Relaxed structures: TaSi3C4

One point defect at a time was put into TaSi3C4: C vacancy (site 3 of 4); Si vacancy (site 1 of 3); Si vacancy (site 3 of 3). The perfect cell has 24 atoms. Its lattice was held, and the atoms relaxed.

A neutral C vacancy (site 3 of 4) in TaSi3C4 (Cm), 24-atom cell, relaxed in r2SCAN:
23
Lattice="4.7227 4.1353 -0.3804 -4.7227 4.1353 0.3804 -1.4817 0 6.7733" pbc="T T T"
Si 1.856 2.819 -0.139
Si 1.856 5.451 -0.139
Si -0.572 1.354 0.374
Si -0.63 4.135 0.442
Si -0.572 6.917 0.374
Ta 0.654 2.76 2.22
Ta 0.654 5.511 2.22
Si -1.843 2.848 2.732
Ta -4.086 4.135 2.697
Si -1.843 5.422 2.732
Si 2.457 4.135 3.949
C 0.61 4.135 4.063
C -3.81 2.771 4.571
C -3.81 5.5 4.571
C -2.269 2.828 4.73
C -2.269 5.443 4.73
C -1.544 1.524 5.236
C -1.544 6.747 5.236
C -0.002 1.45 5.323
C -1.664 4.135 5.265
C -0.144 4.135 5.281
C -0.002 6.821 5.323
Si -4.386 4.135 6.959

A neutral C vacancy (site 3 of 4) in TaSi3C4 (Cm), 24-atom cell, relaxed in PBEsol:
23
Lattice="4.7155 4.1031 -0.3772 -4.7155 4.1031 0.3772 -1.4782 0 6.7314" pbc="T T T"
Si 1.849 2.794 -0.114
Si 1.849 5.413 -0.114
Si -0.568 1.336 0.374
Si -0.628 4.103 0.448
Si -0.568 6.87 0.374
Ta 0.653 2.736 2.224
Ta 0.653 5.47 2.224
Si -1.843 2.796 2.696
Ta -4.085 4.103 2.692
Si -1.843 5.41 2.696
Si 2.469 4.103 3.885
C 0.594 4.103 4.024
C -3.793 2.737 4.539
C -3.793 5.469 4.539
C -2.266 2.805 4.716
C -2.266 5.401 4.716
C -1.532 1.518 5.192
C -1.658 4.103 5.218
C -0.145 4.103 5.245
C -1.532 6.688 5.192
C -0.006 1.442 5.279
C -0.006 6.764 5.279
Si -4.387 4.103 6.941

A neutral Si vacancy (site 1 of 3) in TaSi3C4 (Cm), 24-atom cell, relaxed in r2SCAN:
23
Lattice="4.7227 4.1353 -0.3804 -4.7227 4.1353 0.3804 -1.4817 0 6.7733" pbc="T T T"
Si 1.826 2.695 -0.113
Si 1.826 5.576 -0.113
Si -0.589 1.349 0.484
Si -0.419 4.135 0.462
Si -0.589 6.921 0.484
Ta 0.62 2.767 2.288
Ta 0.62 5.504 2.288
Si 2.868 4.135 2.51
Ta -4.024 4.135 2.785
Si -1.845 2.648 2.851
Si -1.845 5.622 2.851
C 0.859 4.135 4.214
C 2.421 4.135 4.39
C -2.367 2.796 4.745
C -3.911 2.861 4.654
C -3.911 5.409 4.654
C -2.367 5.474 4.745
C -1.625 1.351 5.343
C -0.123 1.499 5.284
C -1.683 4.135 5.32
C -0.123 6.771 5.284
C -1.625 6.919 5.343
C -0.098 4.135 5.363

A neutral Si vacancy (site 1 of 3) in TaSi3C4 (Cm), 24-atom cell, relaxed in PBEsol:
23
Lattice="4.7155 4.1031 -0.3772 -4.7155 4.1031 0.3772 -1.4782 0 6.7314" pbc="T T T"
Si 1.818 2.668 -0.086
Si 1.818 5.539 -0.086
Si -0.566 1.344 0.479
Si -0.647 4.103 0.544
Si -0.566 6.862 0.479
Ta 0.658 2.743 2.305
Ta 0.658 5.463 2.305
Si 2.894 4.103 2.444
Ta -3.996 4.103 2.72
Si -1.819 2.695 2.805
Si -1.819 5.511 2.805
C 0.85 4.103 4.218
C 2.399 4.103 4.372
C -3.882 2.816 4.605
C -3.882 5.39 4.605
C -2.348 2.764 4.749
C -2.348 5.442 4.749
C -0.122 1.495 5.223
C -0.122 6.711 5.223
C -1.624 1.363 5.261
C -1.681 4.103 5.31
C -1.624 6.843 5.261
C -0.112 4.103 5.356
